Crystal record: Na2CoCrF7 (C2/m)

The starting structure is that of Na2NiCrF7 (Imma), with Ni replaced by Co.

VASP relaxed the atoms and the lattice in PBE+U, with PBE PAW potentials (F, Na_pv, Cr_pv, Co), a 520 eV cutoff, Gaussian smearing of 0.05 eV, U = 3.7 eV on Cr d, U = 3.32 eV on Co d and 4×4×4 k-points along the computed cell's own vectors. r2SCAN was run once at that geometry, with no U, from the same starting spins. Its potential for Cr has the 3p shell in the core. The spins are collinear and spin–orbit coupling is left out, so no moment has an orbital part. An atom's moment is the part within a sphere round it, so the atoms' moments needn't add up to the cell's. In a test, such moments on V to Ni lay typically 0.2 to 0.4 μB from measured ordered moments. In a test, a search of spin orders like the one below ended with antiparallel spins for three in four known antiferromagnets, and with parallel ones for seven in eight ferromagnets.

Computing times, on virtual CPUs of a shared Intel Xeon server
Method | k-points | Work | Runs | Total CPU time
PBE+U (VASP) | 4×4×4 | 1 cell of 22 atoms, relaxed | 6 | 7.8 h
r2SCAN (VASP) | 4×4×4 | 1 cell of 22 atoms, fixed geometry | 1 | 2.8 h
A total includes any relaxation, mostly from another method's geometry, and further runs for band edges, spin states, other properties or references, whose cells and meshes can differ.

The relaxed crystal lies within 0.1 Å of the higher symmetry Imma. In a test of crystals so near a higher symmetry, about one in twenty had stopped over 1 meV per atom short of its minimum. The PBE+U formation energy is against the pure elements, each relaxed by the same method but with no U on Cr or Co. It includes the fitted corrections of Wang et al. (2021) that the Materials Project uses: −0.462 eV for each F, −1.999 eV for each Cr and −1.638 eV for each Co. In a test on known compounds, such values lay typically 0.05 eV per atom from measured enthalpies, and over 0.18 in one case of ten. It doesn't show whether the crystal is stable against other compounds.

Property | Method and value
Net spin moment of the 22-atom cell | PBE+U gives 6.00 μB, r2SCAN gives 6.00 μB
Formation energy | PBE+U gives −2.885 eV/atom
Volume | PBE+U gives 13.21 Å³ per atom

In PBE+U the state given has antiparallel spins that don't cancel, and a gap at the computed k-points. Its spins started with sizes of 4 μB on Cr and 4 μB on Co. The crystal was first relaxed from a start with parallel spins, and two other patterns of signs were then tried at that geometry. The lower lay 4 meV per atom of Co or Cr below the first state, so it was relaxed in its turn and is the one given. The first had parallel spins, with a net moment of 12.00 μB for this cell. So small a difference leaves the true order open. The relaxation kept the symmetry of the atoms and their starting spins. Any distortions of under 0.02 Å were then averaged out. The crystal started in the space group Imma and ended in C2/m. That change may belong to this one state at 0 K, and need not be seen in a sample.

The crystal is monoclinic (C2/m). Its 22-atom cell in JSON:
{"lattice_angstrom": [[-3.6616, 5.231, 3.8032], [3.6616, -5.2225, 3.7915], [3.6616, 5.2225, -3.7915]], "species": ["F", "F", "F", "F", "F", "F", "F", "F", "F", "F", "F", "F", "F", "F", "Na", "Na", "Na", "Na", "Cr", "Cr", "Co", "Co"], "fractional": [[0.8174, 0.7288, 0.0886], [0.6077, 0.8556, 0.7521], [0.4435, 0.7578, 0.082], [0.5565, 0.2422, 0.918], [0.176, 0.362, 0.418], [0.824, 0.638, 0.582], [0.1412, 0.7296, 0.4116], [0.1826, 0.2712, 0.9114], [0.3923, 0.1444, 0.2479], [0.176, 0.758, 0.814], [0.824, 0.242, 0.186], [0.4435, 0.3615, 0.6857], [0.8588, 0.2704, 0.5884], [0.5565, 0.6385, 0.3143], [0.5, 0.0, 0.5], [0.0, 0.0, 0.0], [0.0, 0.0, 0.5], [0.0, 0.5, 0.0], [0.0, 0.5, 0.5], [0.5, 0.5, 0.0], [0.5, 0.5, 0.5], [0.5, 0.0, 0.0]]}

Spin moments in μB, in the same order of atoms:
PBE+U: 0.00 0.06 0.02 0.02 0.02 0.02 0.00 0.00 0.06 0.02 0.02 0.02 0.00 0.02 0.00 0.00 0.00 0.00 2.94 −2.90 2.80 2.80
r2SCAN: −0.01 0.08 0.02 0.02 0.04 0.04 0.01 −0.01 0.08 0.04 0.04 0.02 0.01 0.02 0.00 0.00 0.00 0.00 2.90 −2.87 2.76 2.76